NbRe3S4Se4 (Pm)

This crystal was modelled from NbW3S4Se4 (Pm; itself made from NbW3S8 by substitution) by replacing W by Re.

How was it computed?
We optimised the atoms and lattice with plane-wave PBE+D3(BJ) in GPAW, keeping the symmetry.

Computing times, on virtual CPUs of a shared server
Method | k-points | One run
PBE+D3(BJ) (GPAW) | 5×9×3 | 2.6 min on 6 CPUs
r2SCAN (VASP) | 5×9×3 | not given
One run is the wall time to compute the 12-atom cell from scratch, at fixed geometry with those k-points, plus any analysis of its bands, orbitals and charges, which differs between methods.

A machine-learned potential finds that this structure, once disturbed, distorts and gains at least 9 meV per atom. The density of states is a broadened average over interpolated bands, and can be 20% or more from the value at the Fermi level itself. The formation energy's elemental references include the S8 molecule.

Where are the atoms?
The crystal is monoclinic (Pm). Its primitive cell in extended XYZ format, in Å:
12
Lattice="-5.6613 0 0.0347 0 3.1578 0 0.0746 0 -12.5319" pbc="T T T"
S -1.94 0 -7.76
S -1.934 0 -4.571
S -4.673 1.579 -4.64
S -3.795 0 -1.737
Se -0.756 1.579 -11.085
Se -3.663 0 -10.713
Se -4.711 1.579 -7.862
Se -0.857 1.579 -1.61
Nb -0.961 1.579 -6.17
Re -3.735 0 -6.166
Re -2.128 0 -0.074
Re -4.444 1.579 -0.064

What does the calculation predict?
Property | PBE+D3(BJ)
Formation energy (eV/atom) | −0.608
Volume per atom (Å³) | 18.67
Density of states within 0.4 eV of E_F (states/eV per atom) | 0.21

It has no band gap in PBE+D3(BJ), and the states at the Fermi level are mainly Re d.